Crystal record: TiZr2SSe5 (P3m1)

TiZr2SSe5 was derived from TiPt2SSe5 (P3m1; itself made from PtSe2 by substitution) by replacing Pt by Zr.

r2SCAN+rVV10: meta-GGA DFT (VASP), gave the structure
HSE06: hybrid DFT (VASP), at the r2SCAN+rVV10 geometry
rev-vdW-DF2: plane-wave DFT (VASP), relaxed for itself
LDA: plane-wave DFT (GPAW), at the r2SCAN+rVV10 geometry

Computing times, on virtual CPUs of a shared Intel Xeon server
Method | k-points | One run
r2SCAN+rVV10 (VASP) | 10×10×2 | not given
rev-vdW-DF2 (VASP) | 10×10×2 | not given
LDA (GPAW) | 10×10×2 | 2.4 min on 2 CPUs
SCAN+rVV10 (VASP) | 10×10×2 | not given
HSE06 (VASP) | 10×10×2 | not given
One run is the wall time to compute the 9-atom cell from scratch, at fixed geometry with those k-points, plus any analysis of its bands, orbitals and charges, which differs between methods. HSE06 (VASP) takes its exact exchange from every second k-point along each axis.

The formation energy's elemental references include the S8 molecule.

The crystal is trigonal (P3m1). Its primitive cell in fractional coordinates:
a, b, c = 3.7, 3.7, 18.273 Å; α, β, γ = 90°, 90°, 120°
S 0 0 0.5809
Ti 0.3333 0.6667 0.3359
Se 0 0 0.2561
Se 0.6667 0.3333 0.0902
Se 0.6667 0.3333 0.4158
Se 0 0 0.914
Se 0.6667 0.3333 0.7473
Zr 0.3333 0.6667 0.0021
Zr 0.3333 0.6667 0.6578

Ti has 6 Se at 2.59 Å.

Band gap (eV): r2SCAN+rVV10 gives 0.23, HSE06 gives 0.71, rev-vdW-DF2 gives 0.00, LDA gives 0.00
Formation energy (eV/atom): r2SCAN+rVV10 gives −1.518, rev-vdW-DF2 gives −1.337
Volume per atom (Å³): r2SCAN+rVV10 gives 24.07, rev-vdW-DF2 gives 23.47